Relaxed structures: Cd2HgSTe2

In Cd2HgSTe2, one S atom in 5 was replaced by Br, Sb or I. All runs used one cell of 30 atoms, in which the atoms and the lattice relaxed.

Cd2HgSTe2 (I-4m2), relaxed in vdW-DF3-opt1 (Quantum ESPRESSO):
{"group": "I-4m2", "cell": {"a": 4.477, "c": 18.829}, "sites": [["Cd", "4e", 0, 0, 0.3193], ["Hg", "2a", 0, 0, 0], ["S", "2d", 0, 0.5, 0.75], ["Te", "4f", 0, 0.5, 0.0909]]}

Cd2HgSTe2 (I-4m2), relaxed in r2SCAN+D4 (our DFT code):
{"group": "I-4m2", "cell": {"a": 4.481, "c": 18.734}, "sites": [["Cd", "4e", 0, 0, 0.3194], ["Hg", "2a", 0, 0, 0], ["S", "2d", 0, 0.5, 0.75], ["Te", "4f", 0, 0.5, 0.0907]]}

Cd2HgSTe2 (I-4m2), relaxed in HSE06 (our DFT code):
{"group": "I-4m2", "cell": {"a": 4.495, "c": 18.884}, "sites": [["Cd", "4e", 0, 0, 0.3201], ["Hg", "2a", 0, 0, 0], ["S", "2d", 0, 0.5, 0.75], ["Te", "4f", 0, 0.5, 0.09]]}

Cd2HgSTe2 (I-4m2), relaxed in HISS (our DFT code):
{"group": "I-4m2", "cell": {"a": 4.471, "c": 18.741}, "sites": [["Cd", "4e", 0, 0, 0.3201], ["Hg", "2a", 0, 0, 0], ["S", "2d", 0, 0.5, 0.75], ["Te", "4f", 0, 0.5, 0.0899]]}

Cd2HgSTe2 (I-4m2), relaxed in LDA (CP2K):
{"group": "I-4m2", "cell": {"a": 4.424, "c": 18.623}, "sites": [["Cd", "4e", 0, 0, 0.3199], ["Hg", "2a", 0, 0, 0], ["S", "2d", 0, 0.5, 0.75], ["Te", "4f", 0, 0.5, 0.0903]]}

Br substituting for S in Cd2HgSTe2 (I-4m2), 1 in 5, relaxed in r2SCAN (our DFT code):
{"group": "I-4", "cell": {"a": 10.207, "c": 18.859}, "sites": [["Br", "2c", 0, 0.5, 0.25], ["Cd", "4e", 0, 0, 0.3191], ["Cd", "8g", 0.1026, 0.3018, 0.8192], ["Cd", "8g", 0.1132, 0.2719, 0.1709], ["Hg", "2a", 0, 0, 0], ["Hg", "8g", 0.0977, 0.3019, 0.5014], ["S", "8g", 0.0925, 0.7981, 0.7487], ["Te", "4f", 0, 0.5, 0.5919], ["Te", "8g", 0.0986, 0.802, 0.4098], ["Te", "8g", 0.1037, 0.8002, 0.0899]]}

Br substituting for S in Cd2HgSTe2 (I-4m2), 1 in 5, relaxed in PBEsol (our DFT code):
{"group": "I-4", "cell": {"a": 10.096, "c": 18.695}, "sites": [["Br", "2b", 0, 0, 0.5], ["Cd", "4f", 0, 0.5, 0.5693], ["Cd", "8g", 0.1022, 0.8018, 0.0694], ["Cd", "8g", 0.1127, 0.7729, 0.4214], ["Hg", "2c", 0, 0.5, 0.25], ["Hg", "8g", 0.0982, 0.8017, 0.7514], ["S", "8g", 0.0926, 0.298, 0.9985], ["Te", "4e", 0, 0, 0.1584], ["Te", "8g", 0.0984, 0.3019, 0.6601], ["Te", "8g", 0.1037, 0.3003, 0.3397]]}

Br substituting for S in Cd2HgSTe2 (I-4m2), 1 in 5, relaxed in r2SCAN+D4 (our DFT code):
{"group": "I-4", "cell": {"a": 10.169, "c": 18.741}, "sites": [["Br", "2c", 0, 0.5, 0.25], ["Cd", "4e", 0, 0, 0.3191], ["Cd", "8g", 0.1026, 0.3017, 0.819], ["Cd", "8g", 0.1126, 0.2727, 0.1713], ["Hg", "2a", 0, 0, 0], ["Hg", "8g", 0.0981, 0.3017, 0.5018], ["S", "8g", 0.0926, 0.7982, 0.7486], ["Te", "4f", 0, 0.5, 0.5921], ["Te", "8g", 0.0981, 0.8016, 0.4097], ["Te", "8g", 0.1038, 0.8, 0.0899]]}

Br substituting for S in Cd2HgSTe2 (I-4m2), 1 in 5, relaxed in HSE06 (our DFT code):
{"group": "I-4", "cell": {"a": 10.202, "c": 18.918}, "sites": [["Br", "2c", 0, 0.5, 0.25], ["Cd", "4e", 0, 0, 0.3198], ["Cd", "8g", 0.1029, 0.3023, 0.8199], ["Cd", "8g", 0.1138, 0.2708, 0.1703], ["Hg", "2a", 0, 0, 0], ["Hg", "8g", 0.097, 0.3021, 0.5007], ["S", "8g", 0.092, 0.798, 0.7489], ["Te", "4f", 0, 0.5, 0.5909], ["Te", "8g", 0.0998, 0.8025, 0.4105], ["Te", "8g", 0.1035, 0.8004, 0.0893]]}

Br substituting for S in Cd2HgSTe2 (I-4m2), 1 in 5, relaxed in LDA (CP2K):
{"group": "I-4", "cell": {"a": 10.037, "c": 18.577}, "sites": [["Br", "2c", 0, 0.5, 0.25], ["Cd", "4e", 0, 0, 0.3198], ["Cd", "8g", 0.1024, 0.3015, 0.8196], ["Cd", "8g", 0.112, 0.2743, 0.172], ["Hg", "2a", 0, 0, 0], ["Hg", "8g", 0.0983, 0.3017, 0.5015], ["S", "8g", 0.0925, 0.7981, 0.7484], ["Te", "4f", 0, 0.5, 0.5916], ["Te", "8g", 0.0984, 0.8016, 0.4103], ["Te", "8g", 0.1036, 0.8001, 0.0894]]}

Sb substituting for S in Cd2HgSTe2 (I-4m2), 1 in 5, spin-polarized, relaxed in r2SCAN (our DFT code):
{"group": "I-4", "cell": {"a": 10.136, "c": 18.895}, "sites": [["Cd", "4e", 0, 0, 0.3229], ["Cd", "8g", 0.106, 0.3037, 0.8216], ["Cd", "8g", 0.1099, 0.2798, 0.1809], ["Hg", "2a", 0, 0, 0], ["Hg", "8g", 0.0952, 0.3021, 0.4962], ["S", "8g", 0.086, 0.797, 0.7484], ["Sb", "2c", 0, 0.5, 0.25], ["Te", "4f", 0, 0.5, 0.589], ["Te", "8g", 0.0991, 0.8007, 0.0902], ["Te", "8g", 0.1073, 0.8018, 0.4108]]}

Sb substituting for S in Cd2HgSTe2 (I-4m2), 1 in 5, spin-polarized, relaxed in PBEsol (our DFT code):
{"group": "I-4", "cell": {"a": 10.027, "c": 18.743}, "sites": [["Cd", "4e", 0, 0, 0.3228], ["Cd", "8g", 0.1065, 0.3036, 0.8215], ["Cd", "8g", 0.1093, 0.2806, 0.1807], ["Hg", "2a", 0, 0, 0], ["Hg", "8g", 0.0955, 0.3019, 0.4967], ["S", "8g", 0.0861, 0.7973, 0.7487], ["Sb", "2c", 0, 0.5, 0.25], ["Te", "4f", 0, 0.5, 0.5891], ["Te", "8g", 0.0993, 0.8005, 0.09], ["Te", "8g", 0.1069, 0.8016, 0.4109]]}

Sb substituting for S in Cd2HgSTe2 (I-4m2), 1 in 5, spin-polarized, relaxed in r2SCAN+D4 (our DFT code):
{"group": "I-4", "cell": {"a": 10.097, "c": 18.799}, "sites": [["Cd", "4e", 0, 0, 0.323], ["Cd", "8g", 0.1063, 0.3037, 0.8216], ["Cd", "8g", 0.1101, 0.2798, 0.1811], ["Hg", "2a", 0, 0, 0], ["Hg", "8g", 0.0949, 0.3024, 0.496], ["S", "8g", 0.0856, 0.797, 0.7483], ["Sb", "2c", 0, 0.5, 0.25], ["Te", "4f", 0, 0.5, 0.589], ["Te", "8g", 0.099, 0.8007, 0.0903], ["Te", "8g", 0.1077, 0.8018, 0.4108]]}

Sb substituting for S in Cd2HgSTe2 (I-4m2), 1 in 5, spin-polarized, relaxed in HSE06 (our DFT code):
{"group": "I-4", "cell": {"a": 10.16, "c": 18.851}, "sites": [["Cd", "4f", 0, 0.5, 0.5739], ["Cd", "8g", 0.1051, 0.8035, 0.0722], ["Cd", "8g", 0.1113, 0.7769, 0.4305], ["Hg", "2c", 0, 0.5, 0.25], ["Hg", "8g", 0.096, 0.8022, 0.7465], ["S", "8g", 0.0854, 0.2964, 0.9975], ["Sb", "2b", 0, 0, 0.5], ["Te", "4e", 0, 0, 0.1617], ["Te", "8g", 0.0989, 0.3008, 0.3401], ["Te", "8g", 0.1068, 0.3011, 0.6612]]}

Sb substituting for S in Cd2HgSTe2 (I-4m2), 1 in 5, spin-polarized, relaxed in HISS (our DFT code):
{"group": "I-4", "cell": {"a": 10.104, "c": 18.724}, "sites": [["Cd", "4e", 0, 0, 0.3237], ["Cd", "8g", 0.1052, 0.3036, 0.8221], ["Cd", "8g", 0.1115, 0.2767, 0.1802], ["Hg", "2a", 0, 0, 0], ["Hg", "8g", 0.096, 0.3023, 0.4965], ["S", "8g", 0.0855, 0.7964, 0.7476], ["Sb", "2c", 0, 0.5, 0.25], ["Te", "4f", 0, 0.5, 0.5882], ["Te", "8g", 0.099, 0.8009, 0.0899], ["Te", "8g", 0.1067, 0.8012, 0.4114]]}

Sb substituting for S in Cd2HgSTe2 (I-4m2), 1 in 5, spin-polarized, relaxed in LDA (CP2K) (doubtful):
{"group": "I-4", "cell": {"a": 9.957, "c": 18.69}, "sites": [["Cd", "4e", 0, 0, 0.3229], ["Cd", "8g", 0.1066, 0.3035, 0.8215], ["Cd", "8g", 0.1078, 0.2826, 0.1802], ["Hg", "2a", 0, 0, 0], ["Hg", "8g", 0.0948, 0.3019, 0.4966], ["S", "8g", 0.0871, 0.798, 0.7492], ["Sb", "2c", 0, 0.5, 0.25], ["Te", "4f", 0, 0.5, 0.5893], ["Te", "8g", 0.0999, 0.8005, 0.0895], ["Te", "8g", 0.1074, 0.8019, 0.411]]}

I substituting for S in Cd2HgSTe2 (I-4m2), 1 in 5, relaxed in r2SCAN (our DFT code):
{"group": "I-4", "cell": {"a": 10.225, "c": 18.978}, "sites": [["Cd", "4e", 0, 0, 0.3192], ["Cd", "8g", 0.104, 0.303, 0.8193], ["Cd", "8g", 0.1177, 0.2631, 0.167], ["Hg", "2a", 0, 0, 0], ["Hg", "8g", 0.0942, 0.3041, 0.4993], ["I", "2c", 0, 0.5, 0.25], ["S", "8g", 0.0898, 0.7975, 0.7488], ["Te", "4f", 0, 0.5, 0.5917], ["Te", "8g", 0.1019, 0.8052, 0.4109], ["Te", "8g", 0.1046, 0.8017, 0.0893]]}

I substituting for S in Cd2HgSTe2 (I-4m2), 1 in 5, relaxed in PBEsol (our DFT code):
{"group": "I-4", "cell": {"a": 10.114, "c": 18.794}, "sites": [["Cd", "4e", 0, 0, 0.3194], ["Cd", "8g", 0.1037, 0.303, 0.8195], ["Cd", "8g", 0.117, 0.2646, 0.1678], ["Hg", "2a", 0, 0, 0], ["Hg", "8g", 0.0951, 0.3037, 0.4995], ["I", "2c", 0, 0.5, 0.25], ["S", "8g", 0.0899, 0.7974, 0.7486], ["Te", "4f", 0, 0.5, 0.5914], ["Te", "8g", 0.1014, 0.8049, 0.4111], ["Te", "8g", 0.1046, 0.8016, 0.0891]]}

I substituting for S in Cd2HgSTe2 (I-4m2), 1 in 5, relaxed in vdW-DF3-opt1 (Quantum ESPRESSO):
{"group": "I-4", "cell": {"a": 10.179, "c": 18.908}, "sites": [["Cd", "4e", 0, 0, 0.3192], ["Cd", "8g", 0.1038, 0.3025, 0.8191], ["Cd", "8g", 0.117, 0.2643, 0.1678], ["Hg", "2a", 0, 0, 0], ["Hg", "8g", 0.0944, 0.3041, 0.4996], ["I", "2c", 0, 0.5, 0.25], ["S", "8g", 0.0898, 0.7975, 0.7485], ["Te", "4f", 0, 0.5, 0.5923], ["Te", "8g", 0.1016, 0.8051, 0.4107], ["Te", "8g", 0.1049, 0.8014, 0.0894]]}

I substituting for S in Cd2HgSTe2 (I-4m2), 1 in 5, relaxed in r2SCAN+D4 (our DFT code):
{"group": "I-4", "cell": {"a": 10.186, "c": 18.87}, "sites": [["Cd", "4e", 0, 0, 0.3192], ["Cd", "8g", 0.104, 0.3029, 0.8191], ["Cd", "8g", 0.1173, 0.2637, 0.1672], ["Hg", "2a", 0, 0, 0], ["Hg", "8g", 0.0943, 0.3041, 0.4995], ["I", "2c", 0, 0.5, 0.25], ["S", "8g", 0.09, 0.7976, 0.7487], ["Te", "4f", 0, 0.5, 0.592], ["Te", "8g", 0.1016, 0.8051, 0.4109], ["Te", "8g", 0.1049, 0.8016, 0.0892]]}

I substituting for S in Cd2HgSTe2 (I-4m2), 1 in 5, relaxed in HSE06 (our DFT code):
{"group": "I-4", "cell": {"a": 10.223, "c": 19.014}, "sites": [["Cd", "4e", 0, 0, 0.3198], ["Cd", "8g", 0.1043, 0.3035, 0.8201], ["Cd", "8g", 0.1177, 0.2629, 0.167], ["Hg", "2a", 0, 0, 0], ["Hg", "8g", 0.0946, 0.3035, 0.4992], ["I", "2c", 0, 0.5, 0.25], ["S", "8g", 0.0894, 0.7973, 0.749], ["Te", "4f", 0, 0.5, 0.5907], ["Te", "8g", 0.102, 0.8048, 0.4113], ["Te", "8g", 0.1042, 0.8017, 0.0888]]}

I substituting for S in Cd2HgSTe2 (I-4m2), 1 in 5, relaxed in LDA (CP2K):
{"group": "I-4", "cell": {"a": 10.057, "c": 18.687}, "sites": [["Cd", "4e", 0, 0, 0.3197], ["Cd", "8g", 0.1037, 0.3027, 0.8196], ["Cd", "8g", 0.1164, 0.2654, 0.1679], ["Hg", "2a", 0, 0, 0], ["Hg", "8g", 0.0951, 0.3038, 0.4997], ["I", "2c", 0, 0.5, 0.25], ["S", "8g", 0.0901, 0.7975, 0.7485], ["Te", "4f", 0, 0.5, 0.5915], ["Te", "8g", 0.1013, 0.8048, 0.4113], ["Te", "8g", 0.1048, 0.8015, 0.0888]]}
